Relaxed structures: GaAl2

Films of GaAl2 with (001) faces were cut to different thicknesses. Each has the bulk's composition, and bare surfaces. The in-plane lattice was held at the bulk's, and all atoms relaxed.

GaAl2 (I4/mmm), relaxed in PBE (GPAW):
{"group": "I4/mmm", "cell": {"a": 2.924, "c": 12.044}, "sites": [["Al", "4e", 0, 0, 0.1691], ["Ga", "2b", 0, 0, 0.5]]}

The (001) surface of GaAl2 (I4/mmm), 5.9 Å film, relaxed in PBE (GPAW):
3
Lattice="2.9241 0 0 0 2.9241 0 0 0 16.9434" pbc="T T F"
Al 1.462 1.462 6.31
Ga 0 0 8.472
Al 1.462 1.462 10.633

The (001) surface of GaAl2 (I4/mmm), 11.7 Å film, relaxed in PBE (GPAW):
6
Lattice="2.9241 0 0 0 2.9241 0 0 0 22.8105" pbc="T T F"
Al 1.462 1.462 6.284
Ga 0 0 8.398
Al 1.462 1.462 10.439
Al 0 0 12.371
Ga 1.462 1.462 14.413
Al 0 0 16.527

The (001) surface of GaAl2 (I4/mmm), 17.6 Å film, relaxed in PBE (GPAW):
9
Lattice="2.9241 0 0 0 2.9241 0 0 0 28.6776" pbc="T T F"
Al 1.462 1.462 6.314
Ga 0 0 8.383
Al 1.462 1.462 10.416
Al 0 0 12.333
Ga 1.462 1.462 14.339
Al 0 0 16.344
Al 1.462 1.462 18.261
Ga 0 0 20.295
Al 1.462 1.462 22.363
